Relaxed structures: CdHg3Te4

In CdHg3Te4, one Hg atom in 12 (site 2 of 3) was replaced by Li or In. All runs used one cell of 32 atoms, in which the atoms and the lattice relaxed.

CdHg3Te4 (R3m), relaxed in r2SCAN+D3(BJ):
{"group": "R3m", "cell": {"a": 4.62, "c": 45.191}, "sites": [["Cd", "3a", 0, 0, 0.2499], ["Hg", "3a", 0, 0, 0.5001], ["Hg", "3a", 0, 0, 0.75], ["Hg", "3a", 0, 0, 0.9999], ["Te", "3a", 0, 0, 0.0624], ["Te", "3a", 0, 0, 0.3124], ["Te", "3a", 0, 0, 0.5628], ["Te", "3a", 0, 0, 0.8125]]}

Li substituting for Hg (site 2 of 3) in CdHg3Te4 (R3m), 1 in 12, relaxed in r2SCAN:
{"group": "R3m", "cell": {"a": 9.232, "c": 45.463}, "sites": [["Cd", "3a", 0, 0, 0.2501], ["Cd", "9b", 0.1671, 0.3341, 0.5831], ["Hg", "3a", 0, 0, 0.001], ["Hg", "3a", 0, 0, 0.4987], ["Hg", "9b", 0.011, 0.5055, 0.7515], ["Hg", "9b", 0.1677, 0.3355, 0.8316], ["Hg", "9b", 0.1702, 0.3405, 0.3334], ["Li", "3a", 0, 0, 0.7494], ["Te", "3a", 0, 0, 0.1877], ["Te", "3a", 0, 0, 0.4368], ["Te", "3a", 0, 0, 0.6896], ["Te", "3a", 0, 0, 0.938], ["Te", "9b", 0.012, 0.506, 0.4368], ["Te", "9b", 0.1667, 0.3335, 0.2708], ["Te", "9b", 0.1669, 0.3338, 0.5208], ["Te", "9b", 0.1676, 0.3353, 0.0215]]}

Li substituting for Hg (site 2 of 3) in CdHg3Te4 (R3m), 1 in 12, relaxed in PBEsol:
{"group": "R3m", "cell": {"a": 9.14, "c": 45.015}, "sites": [["Cd", "3a", 0, 0, 0.25], ["Cd", "9b", 0.1669, 0.3339, 0.5831], ["Hg", "3a", 0, 0, 0.0008], ["Hg", "3a", 0, 0, 0.4988], ["Hg", "9b", 0.0101, 0.505, 0.7514], ["Hg", "9b", 0.1676, 0.3352, 0.8316], ["Hg", "9b", 0.17, 0.34, 0.3335], ["Li", "3a", 0, 0, 0.7495], ["Te", "3a", 0, 0, 0.1876], ["Te", "3a", 0, 0, 0.4368], ["Te", "3a", 0, 0, 0.6898], ["Te", "3a", 0, 0, 0.9379], ["Te", "9b", 0.0125, 0.5062, 0.4368], ["Te", "9b", 0.1667, 0.3334, 0.2709], ["Te", "9b", 0.167, 0.3339, 0.5208], ["Te", "9b", 0.1675, 0.3351, 0.0216]]}

Li substituting for Hg (site 2 of 3) in CdHg3Te4 (R3m), 1 in 12, relaxed in r2SCAN+D3(BJ):
{"group": "R3m", "cell": {"a": 9.171, "c": 45.166}, "sites": [["Cd", "3a", 0, 0, 0.75], ["Cd", "9b", 0.0008, 0.5004, 0.7502], ["Hg", "3a", 0, 0, 0.5014], ["Hg", "3a", 0, 0, 0.999], ["Hg", "9b", 0.0019, 0.501, 0.5019], ["Hg", "9b", 0.0075, 0.5037, 0.9998], ["Hg", "9b", 0.1724, 0.3447, 0.5818], ["Li", "3a", 0, 0, 0.2505], ["Te", "3a", 0, 0, 0.062], ["Te", "3a", 0, 0, 0.31], ["Te", "3a", 0, 0, 0.5634], ["Te", "3a", 0, 0, 0.8124], ["Te", "9b", 0.0002, 0.5001, 0.0624], ["Te", "9b", 0.0005, 0.5002, 0.8125], ["Te", "9b", 0.002, 0.501, 0.3118], ["Te", "9b", 0.1735, 0.347, 0.8967]]}

In substituting for Hg (site 2 of 3) in CdHg3Te4 (R3m), 1 in 12, relaxed in r2SCAN:
{"group": "R3m", "cell": {"a": 9.372, "c": 45.211}, "sites": [["Cd", "3a", 0, 0, 0.7501], ["Cd", "9b", 0.1669, 0.3339, 0.0829], ["Hg", "3a", 0, 0, 0.0002], ["Hg", "3a", 0, 0, 0.4983], ["Hg", "9b", 0.0068, 0.5034, 0.2507], ["Hg", "9b", 0.1674, 0.3349, 0.8317], ["Hg", "9b", 0.1688, 0.3375, 0.3329], ["In", "3a", 0, 0, 0.2496], ["Te", "3a", 0, 0, 0.0634], ["Te", "3a", 0, 0, 0.3128], ["Te", "3a", 0, 0, 0.5619], ["Te", "3a", 0, 0, 0.8134], ["Te", "9b", 0.0007, 0.5003, 0.5629], ["Te", "9b", 0.1667, 0.3334, 0.3964], ["Te", "9b", 0.1668, 0.3336, 0.146], ["Te", "9b", 0.1674, 0.3348, 0.6467]]}

In substituting for Hg (site 2 of 3) in CdHg3Te4 (R3m), 1 in 12, relaxed in PBEsol:
{"group": "R3m", "cell": {"a": 9.272, "c": 44.806}, "sites": [["Cd", "3a", 0, 0, 0.25], ["Cd", "9b", 0.0005, 0.5002, 0.2504], ["Hg", "3a", 0, 0, 0.5016], ["Hg", "3a", 0, 0, 0.9997], ["Hg", "9b", 0.0012, 0.5006, 0.5015], ["Hg", "9b", 0.0036, 0.5018, 0.0003], ["Hg", "9b", 0.1699, 0.3398, 0.0826], ["In", "3a", 0, 0, 0.7504], ["Te", "3a", 0, 0, 0.1868], ["Te", "3a", 0, 0, 0.4382], ["Te", "3a", 0, 0, 0.6869], ["Te", "3a", 0, 0, 0.9366], ["Te", "9b", 0, 0.5, 0.1874], ["Te", "9b", 0, 0.5, 0.937], ["Te", "9b", 0.0013, 0.5006, 0.6867], ["Te", "9b", 0.1681, 0.3362, 0.7707]]}

In substituting for Hg (site 2 of 3) in CdHg3Te4 (R3m), 1 in 12, relaxed in r2SCAN+D3(BJ):
{"group": "R3m", "cell": {"a": 9.317, "c": 44.889}, "sites": [["Cd", "3a", 0, 0, 0.7501], ["Cd", "9b", 0.1669, 0.3339, 0.0829], ["Hg", "3a", 0, 0, 0.0002], ["Hg", "3a", 0, 0, 0.4981], ["Hg", "9b", 0.0068, 0.5034, 0.2506], ["Hg", "9b", 0.1673, 0.3347, 0.8317], ["Hg", "9b", 0.1687, 0.3373, 0.3329], ["In", "3a", 0, 0, 0.2496], ["Te", "3a", 0, 0, 0.0635], ["Te", "3a", 0, 0, 0.3129], ["Te", "3a", 0, 0, 0.5618], ["Te", "3a", 0, 0, 0.8134], ["Te", "9b", 0.0011, 0.5005, 0.5629], ["Te", "9b", 0.1667, 0.3334, 0.3964], ["Te", "9b", 0.1667, 0.3334, 0.1461], ["Te", "9b", 0.1674, 0.3348, 0.6467]]}
